Relaxed structures: Sc5RuAl4

In Sc5RuAl4, every Sc atom was replaced by Y or Zr. Each began in the structure of Sc5RuAl4, and the atoms and the lattice relaxed within its symmetry.

Sc5RuAl4 (P4/mmm), relaxed in r2SCAN+D3(BJ):
{"group": "P4/mmm", "cell": {"a": 3.31, "c": 16.647}, "sites": [["Al", "2h", 0.5, 0.5, 0.1027], ["Al", "2h", 0.5, 0.5, 0.3087], ["Ru", "1d", 0.5, 0.5, 0.5], ["Sc", "1a", 0, 0, 0], ["Sc", "2g", 0, 0, 0.2056], ["Sc", "2g", 0, 0, 0.4107]]}

Y5RuAl4 (P4/mmm), relaxed in PBEsol:
{"group": "P4/mmm", "cell": {"a": 3.512, "c": 17.735}, "sites": [["Al", "2h", 0.5, 0.5, 0.1028], ["Al", "2h", 0.5, 0.5, 0.308], ["Ru", "1d", 0.5, 0.5, 0.5], ["Y", "1a", 0, 0, 0], ["Y", "2g", 0, 0, 0.2056], ["Y", "2g", 0, 0, 0.4107]]}

Y5RuAl4 (P4/mmm), relaxed in r2SCAN+D3(BJ):
{"group": "P4/mmm", "cell": {"a": 3.533, "c": 17.792}, "sites": [["Al", "2h", 0.5, 0.5, 0.1029], ["Al", "2h", 0.5, 0.5, 0.3083], ["Ru", "1d", 0.5, 0.5, 0.5], ["Y", "1a", 0, 0, 0], ["Y", "2g", 0, 0, 0.2056], ["Y", "2g", 0, 0, 0.4104]]}

Zr5RuAl4 (P4/mmm), relaxed in PBEsol:
{"group": "P4/mmm", "cell": {"a": 3.065, "c": 19.74}, "sites": [["Al", "2h", 0.5, 0.5, 0.1032], ["Al", "2h", 0.5, 0.5, 0.3086], ["Ru", "1d", 0.5, 0.5, 0.5], ["Zr", "1a", 0, 0, 0], ["Zr", "2g", 0, 0, 0.2059], ["Zr", "2g", 0, 0, 0.4137]]}

Zr5RuAl4 (P4/mmm), relaxed in r2SCAN+D3(BJ):
{"group": "P4/mmm", "cell": {"a": 3.072, "c": 19.811}, "sites": [["Al", "2h", 0.5, 0.5, 0.1033], ["Al", "2h", 0.5, 0.5, 0.3087], ["Ru", "1d", 0.5, 0.5, 0.5], ["Zr", "1a", 0, 0, 0], ["Zr", "2g", 0, 0, 0.2061], ["Zr", "2g", 0, 0, 0.4134]]}

Y5RuAl4 (P4/mmm), held on the lattice of Sc5RuAl4, relaxed in r2SCAN:
{"group": "P4/mmm", "cell": {"a": 3.328, "c": 16.781}, "sites": [["Al", "2h", 0.5, 0.5, 0.102], ["Al", "2h", 0.5, 0.5, 0.3053], ["Ru", "1d", 0.5, 0.5, 0.5], ["Y", "1a", 0, 0, 0], ["Y", "2g", 0, 0, 0.204], ["Y", "2g", 0, 0, 0.4077]]}

Y5RuAl4 (P4/mmm), held on the lattice of Sc5RuAl4, relaxed in PBEsol:
{"group": "P4/mmm", "cell": {"a": 3.298, "c": 16.679}, "sites": [["Al", "2h", 0.5, 0.5, 0.1019], ["Al", "2h", 0.5, 0.5, 0.305], ["Ru", "1d", 0.5, 0.5, 0.5], ["Y", "1a", 0, 0, 0], ["Y", "2g", 0, 0, 0.204], ["Y", "2g", 0, 0, 0.4078]]}

Y5RuAl4 (P4/mmm), held on the lattice of Sc5RuAl4, relaxed in r2SCAN+D3(BJ):
{"group": "P4/mmm", "cell": {"a": 3.31, "c": 16.644}, "sites": [["Al", "2h", 0.5, 0.5, 0.1019], ["Al", "2h", 0.5, 0.5, 0.305], ["Ru", "1d", 0.5, 0.5, 0.5], ["Y", "1a", 0, 0, 0], ["Y", "2g", 0, 0, 0.2039], ["Y", "2g", 0, 0, 0.4074]]}
